Relaxed structures: MgRuIrGe

One point defect at a time was put into MgRuIrGe: Ge vacancy; Ir-on-Ru antisite; Ru-on-Ir antisite. The perfect cell has 32 atoms. Its lattice was held, and the atoms relaxed.

A neutral Ge vacancy in MgRuIrGe (F-43m), 32-atom cell, relaxed in r2SCAN (VASP):
{"group": "F-43m", "cell": {"a": 12.112}, "sites": [["Ge", "4c", 0.25, 0.25, 0.25], ["Ge", "24f", 0, 0, 0.2503], ["Ir", "16e", 0.1225, 0.1225, 0.8775], ["Ir", "16e", 0.1258, 0.1258, 0.3742], ["Mg", "4a", 0, 0, 0], ["Mg", "4b", 0, 0, 0.5], ["Mg", "24g", 0.0045, 0.25, 0.75], ["Ru", "16e", 0.1245, 0.1245, 0.6245], ["Ru", "16e", 0.1266, 0.1266, 0.1266]]}

A neutral Ge vacancy in MgRuIrGe (F-43m), 32-atom cell, relaxed in PBEsol (GPAW):
{"group": "F-43m", "cell": {"a": 12.083}, "sites": [["Ge", "4c", 0.25, 0.25, 0.25], ["Ge", "24f", 0, 0, 0.2501], ["Ir", "16e", 0.1228, 0.1228, 0.8772], ["Ir", "16e", 0.1258, 0.1258, 0.3742], ["Mg", "4a", 0, 0, 0], ["Mg", "4b", 0, 0, 0.5], ["Mg", "24g", 0.0047, 0.25, 0.75], ["Ru", "16e", 0.1244, 0.1244, 0.6244], ["Ru", "16e", 0.1266, 0.1266, 0.1266]]}

A neutral Ir-on-Ru antisite in MgRuIrGe (F-43m), 32-atom cell, relaxed in r2SCAN (VASP):
{"group": "F-43m", "cell": {"a": 12.112}, "sites": [["Ge", "16e", 0.1232, 0.1232, 0.8768], ["Ge", "16e", 0.1247, 0.1247, 0.3753], ["Ir", "4a", 0, 0, 0], ["Ir", "4b", 0, 0, 0.5], ["Ir", "4d", 0.25, 0.25, 0.75], ["Ir", "24g", 0.0009, 0.25, 0.75], ["Mg", "16e", 0.1246, 0.1246, 0.6246], ["Mg", "16e", 0.1254, 0.1254, 0.1254], ["Ru", "4c", 0.25, 0.25, 0.25], ["Ru", "24f", 0, 0, 0.2497]]}

A neutral Ir-on-Ru antisite in MgRuIrGe (F-43m), 32-atom cell, relaxed in PBEsol (GPAW):
{"group": "F-43m", "cell": {"a": 12.083}, "sites": [["Ge", "16e", 0.1233, 0.1233, 0.8767], ["Ge", "16e", 0.1248, 0.1248, 0.3752], ["Ir", "4a", 0, 0, 0], ["Ir", "4b", 0, 0, 0.5], ["Ir", "4d", 0.25, 0.25, 0.75], ["Ir", "24g", 0.0011, 0.25, 0.75], ["Mg", "16e", 0.1246, 0.1246, 0.6246], ["Mg", "16e", 0.1254, 0.1254, 0.1254], ["Ru", "4c", 0.25, 0.25, 0.25], ["Ru", "24f", 0, 0, 0.2497]]}

A neutral Ru-on-Ir antisite in MgRuIrGe (F-43m), 32-atom cell, relaxed in r2SCAN (VASP):
{"group": "F-43m", "cell": {"a": 12.112}, "sites": [["Ge", "16e", 0.1232, 0.1232, 0.8768], ["Ge", "16e", 0.1251, 0.1251, 0.3749], ["Ir", "4b", 0, 0, 0.5], ["Ir", "24g", 0.0003, 0.25, 0.25], ["Mg", "16e", 0.1246, 0.1246, 0.1246], ["Mg", "16e", 0.1255, 0.1255, 0.6255], ["Ru", "4a", 0, 0, 0], ["Ru", "4c", 0.25, 0.25, 0.25], ["Ru", "4d", 0.25, 0.25, 0.75], ["Ru", "24f", 0, 0, 0.2514]]}

A neutral Ru-on-Ir antisite in MgRuIrGe (F-43m), 32-atom cell, relaxed in PBEsol (GPAW):
{"group": "F-43m", "cell": {"a": 12.083}, "sites": [["Ge", "16e", 0.1234, 0.1234, 0.8766], ["Ge", "16e", 0.1251, 0.1251, 0.3749], ["Ir", "4b", 0, 0, 0.5], ["Ir", "24g", 0.0003, 0.25, 0.25], ["Mg", "16e", 0.1246, 0.1246, 0.1246], ["Mg", "16e", 0.1255, 0.1255, 0.6255], ["Ru", "4a", 0, 0, 0], ["Ru", "4c", 0.25, 0.25, 0.25], ["Ru", "4d", 0.25, 0.25, 0.75], ["Ru", "24f", 0, 0, 0.2514]]}
